Computed properties of MgNb2C (R-3m)

MgNb2C was derived from MgHf2C (R-3m) by replacing Hf by Nb.

Structure relaxed by r2SCAN in our DFT code. Also run on that structure: RPA@r2SCAN (VASP). Relaxed separately: the hybrid HSE06 (our DFT code) and the machine-learned potential PET-MAD-S 1.6.

Computing times, on virtual CPUs of a shared AMD EPYC server
Method | k-points | One run
r2SCAN (our DFT code) | 12×12×12 | 42 s on 1 CPU
r2SCAN (VASP) | 12×12×12 | not given
OFR2 (VASP) | 12×12×12 | not given
r2SCAN+SOC (our DFT code) | 12×12×12 | 89 s on 1 CPU
HSE06 (our DFT code) | 11×11×11 | 33 s on 8 CPUs
RPA@r2SCAN (VASP) | n/a | not given
PET-MAD-S 1.6 | n/a | under 1 s on 1 CPU
PBEsol+DMFT (w2dynamics) | 12×12×12 | not given
One run is the wall time to compute the 4-atom cell from scratch, at fixed geometry with those k-points, plus any analysis of its bands, orbitals and charges, which differs between methods. The RPA's time for a cell covers about twenty starts of its program, on the primitive cell and several k-meshes, which count as one run. DMFT's k-points and times are for primitive cells, which can have fewer atoms, and one run covers its bands and all the iterations of its loop.

The formation energy's elemental references include diamond-cubic C. The RPA's numerical error is about 5 meV per atom in a crystal with a clear gap and 15 in one without, or at times three times that, so it doesn't resolve smaller differences. HSE06 tends to make a metal's bands too wide and its moments too large, so a GGA is often nearer to measurement. The density of states is a broadened average over interpolated bands, and can be 20% or more from the value at the Fermi level itself.

Property | Method and value
Formation energy (eV/atom) | r2SCAN gives −0.350, HSE06 gives −0.377, RPA@r2SCAN gives −0.311, PET-MAD-S 1.6 gives −0.380
Volume per atom (Å³) | r2SCAN gives 16.03, HSE06 gives 15.82, PET-MAD-S 1.6 gives 15.41
Bulk modulus (GPa) | PET-MAD-S 1.6 gives 149
Density of states within 0.4 eV of E_F (states/eV per atom) | r2SCAN gives 0.55, HSE06 gives 0.45

It has no band gap in r2SCAN, and the states at the Fermi level are mainly Nb d. It has none in HSE06 either. Dynamical mean-field theory (PBEsol+DMFT in w2dynamics; U = 3 eV and J = 0.48 eV on Nb d) describes the paramagnet at 600 K. Such results depend on U and J. The paramagnet is a Fermi liquid. It has a mass enhancement of 1.1 and no large unscreened d moment.

At 0 K, PBEsol in our DFT code finds no imaginary vibration at the zone centre.

Trigonal, R-3m (No. 166, hexagonal axes), with a = 3.135 Å, c = 22.597 Å
C 3b (0, 0, 1/2)
Mg 3a (0, 0, 0)
Nb 6c (0, 0, 0.2202)